Relaxed structures: AgCuIn6

Films of AgCuIn6 with (110) faces were cut to different thicknesses. Each has the bulk's composition, and bare surfaces. Indices refer to the conventional cell of the ordered crystal (C2/m). The in-plane lattice was held at the bulk's, and all atoms relaxed.

AgCuIn6 (C2/m), relaxed in PBE (CP2K):
{"group": "C2/m", "cell": {"a": 12.925, "b": 4.586, "c": 9.297, "beta": 132.47}, "sites": [["Ag", "2a", 0, 0, 0], ["Cu", "2d", 0, 0.5, 0.5], ["In", "4i", 0.0399, 0.5, 0.8451], ["In", "4i", 0.1531, 0, 0.7339], ["In", "4i", 0.2461, 0, 0.3918]]}

The (110) surface of AgCuIn6 (C2/m), 3.9 Å film, relaxed in PBEsol (GPAW):
8
Lattice="6.7709 0.0011 0 -0.8083 7.0066 0 0 0 16.2118" pbc="T T F"
In 1.315 2.194 6.419
In -0.005 6.564 7.65
In 6.048 3.714 7.851
Ag 5.426 1.144 8.106
Cu 1.637 4.647 8.106
In 3.997 5.581 8.36
In 3.279 2.73 8.562
In 2.767 0.094 9.793

The (110) surface of AgCuIn6 (C2/m), 3.9 Å film, relaxed in PBE (CP2K):
8
Lattice="6.843 0.1151 0 -0.6991 7.2001 0 0 0 16.2118" pbc="T T F"
In 1.598 2.289 6.366
In 0.089 6.725 7.388
In 6.182 3.888 7.777
Ag 5.503 1.269 8.106
Cu 1.732 4.812 8.106
In 4.126 5.85 8.435
In 3.376 2.899 8.824
In 2.566 0.134 9.846

The (110) surface of AgCuIn6 (C2/m), 7.8 Å film, relaxed in PBEsol (GPAW):
16
Lattice="6.7709 0.0011 0 -0.8083 7.0066 0 0 0 20.0959" pbc="T T F"
In 3.303 2.597 6.858
In -0.099 2.333 7.414
In 1.061 6.933 7.554
In 4.12 5.403 7.777
Cu 1.619 4.387 8.059
Ag 4.517 0.964 8.854
In -0.487 4.548 9.676
In 2.498 2.717 9.929
In 0.239 0.714 10.166
In 2.415 5.889 10.419
Ag 4.991 2.467 11.242
Cu 0.31 6.05 12.036
In 4.579 5.035 12.319
In 0.868 3.504 12.542
In 2.836 1.097 12.682
In 6.205 0.834 13.238

The (110) surface of AgCuIn6 (C2/m), 7.8 Å film, relaxed in PBE (CP2K):
16
Lattice="6.843 0.1151 0 -0.6991 7.2001 0 0 0 20.0959" pbc="T T F"
In 3.263 2.668 6.736
In -0.168 2.5 7.329
In 1.069 7.119 7.434
In 4.227 5.596 7.516
Cu 1.638 4.535 8.052
Ag 4.584 1.024 8.798
In 6.34 4.865 9.75
In 2.554 2.811 9.926
In 0.269 0.766 10.17
In 2.627 6.028 10.346
Ag 5.083 2.669 11.298
Cu 0.486 6.243 12.044
In 4.741 5.297 12.58
In 1.056 3.659 12.662
In 2.992 1.078 12.766
In 6.404 1.025 13.36

The (110) surface of AgCuIn6 (C2/m), 11.7 Å film, relaxed in PBEsol (GPAW):
24
Lattice="6.7709 0.0011 0 -0.8083 7.0066 0 0 0 23.9799" pbc="T T F"
In 6.098 4.049 6.969
In 2.693 0.514 7.092
In 3.064 3.94 7.428
In 5.884 6.704 8.297
Ag 0.887 2.317 8.555
Cu 3.379 6.264 8.879
In 4.828 2.006 9.151
In 1.223 4.847 9.674
In 2.394 0.725 10.425
In 4.72 4.822 10.668
In 6.483 1.053 11.645
Ag 4.082 2.287 11.99
Cu 0.292 5.79 11.99
In 1.681 3.522 12.335
In 2.635 6.759 13.312
In 5.769 3.85 13.555
In -0.639 6.733 14.306
In 3.335 2.569 14.829
Cu 3.976 5.317 15.101
Ag 0.506 2.257 15.425
In 1.471 4.877 15.683
In 5.099 0.635 16.551
In 5.47 4.061 16.888
In 2.065 0.526 17.011

The (110) surface of AgCuIn6 (C2/m), 11.7 Å film, relaxed in PBE (CP2K):
24
Lattice="6.843 0.1151 0 -0.6991 7.2001 0 0 0 23.9799" pbc="T T F"
In 6.343 4.277 6.787
In 2.718 0.451 6.864
In 3.062 4.205 7.025
In 6.098 6.984 8.212
Ag 0.985 2.342 8.541
Cu 3.562 6.451 8.764
In 4.809 2.209 8.897
In 1.459 4.903 9.686
In 2.564 0.666 10.405
In 4.914 5.009 10.6
In 6.621 1.253 11.461
Ag 4.164 2.424 11.99
Cu 0.393 5.966 11.99
In 1.706 3.594 12.519
In 2.714 7.038 13.38
In 5.764 4.182 13.575
In -0.674 7.029 14.294
In 3.518 2.638 15.083
Cu 4.067 5.596 15.216
Ag 0.499 2.39 15.439
In 1.53 5.063 15.768
In 5.265 0.642 16.955
In 5.61 4.397 17.116
In 1.984 0.57 17.193
